Relaxed structures: OsSe2

In OsSe2, one Se atom in 16 was replaced by S, Br or Bi. All runs used one cell of 24 atoms, in which the atoms and the lattice relaxed.

S substituting for Se in OsSe2 (Pa-3), 1 in 16, relaxed in PBE (CP2K):
{"group": "R3", "cell": {"a": 8.462, "c": 20.881}, "sites": [["Os", "3a", 0, 0, 0.0001], ["Os", "3a", 0, 0, 0.5006], ["Os", "9b", 0.0001, 0.5, 0.4999], ["Os", "9b", 0.0084, 0.5043, 0.9994], ["S", "3a", 0, 0, 0.3122], ["Se", "3a", 0, 0, 0.1905], ["Se", "3a", 0, 0, 0.6874], ["Se", "3a", 0, 0, 0.8104], ["Se", "9b", 0.0021, 0.252, 0.5631], ["Se", "9b", 0.0036, 0.2517, 0.0629], ["Se", "9b", 0.0838, 0.6673, 0.6038], ["Se", "9b", 0.0861, 0.6696, 0.1038]]}

Br substituting for Se in OsSe2 (Pa-3), 1 in 16, relaxed in PBE (CP2K):
{"group": "R3", "cell": {"a": 8.525, "c": 20.949}, "sites": [["Br", "3a", 0, 0, 0.3153], ["Os", "3a", 0, 0, 0.4998], ["Os", "3a", 0, 0, 0.9997], ["Os", "9b", 0.1677, 0.8322, 0.8336], ["Os", "9b", 0.1702, 0.3412, 0.3341], ["Se", "3a", 0, 0, 0.1799], ["Se", "3a", 0, 0, 0.6881], ["Se", "3a", 0, 0, 0.8139], ["Se", "9b", 0.0001, 0.7493, 0.4377], ["Se", "9b", 0.0006, 0.2492, 0.5627], ["Se", "9b", 0.0835, 0.4166, 0.7289], ["Se", "9b", 0.0843, 0.6684, 0.6041]]}

Bi substituting for Se in OsSe2 (Pa-3), 1 in 16, relaxed in PBEsol (VASP):
{"group": "R3", "cell": {"a": 8.527, "c": 20.531}, "sites": [["Bi", "3a", 0, 0, 0.6873], ["Os", "3a", 0, 0, 0.0002], ["Os", "3a", 0, 0, 0.5017], ["Os", "9b", 0.0155, 0.5081, 0.999], ["Os", "9b", 0.1673, 0.3349, 0.8335], ["Se", "3a", 0, 0, 0.1857], ["Se", "3a", 0, 0, 0.3084], ["Se", "3a", 0, 0, 0.8165], ["Se", "9b", 0.0015, 0.7478, 0.5627], ["Se", "9b", 0.0057, 0.7524, 0.0628], ["Se", "9b", 0.0836, 0.4157, 0.6042], ["Se", "9b", 0.0866, 0.4163, 0.1045]]}

Bi substituting for Se in OsSe2 (Pa-3), 1 in 16, relaxed in PBE (CP2K):
{"group": "R3", "cell": {"a": 8.644, "c": 20.794}, "sites": [["Bi", "3a", 0, 0, 0.6875], ["Os", "3a", 0, 0, 0.0002], ["Os", "3a", 0, 0, 0.5016], ["Os", "9b", 0.0159, 0.5081, 0.9989], ["Os", "9b", 0.1675, 0.335, 0.8335], ["Se", "3a", 0, 0, 0.1855], ["Se", "3a", 0, 0, 0.309], ["Se", "3a", 0, 0, 0.8167], ["Se", "9b", 0, 0.2506, 0.9376], ["Se", "9b", 0.0002, 0.747, 0.5626], ["Se", "9b", 0.0049, 0.7519, 0.0626], ["Se", "9b", 0.0861, 0.4168, 0.1045]]}
